Relaxed structures: HfCu5

In HfCu5 at 10 GPa, every Cu atom was replaced by Ni, Ag or Pt. Each began in the structure of HfCu5, and the atoms and the lattice relaxed at 10 GPa within its symmetry.

HfAg5 (F-43m), at 10 GPa, relaxed in PBE (GPAW):
{"group": "F-43m", "cell": {"a": 7.464}, "sites": [["Ag", "4c", 0.25, 0.25, 0.25], ["Ag", "16e", 0.1249, 0.1249, 0.6249], ["Hf", "4a", 0, 0, 0]]}
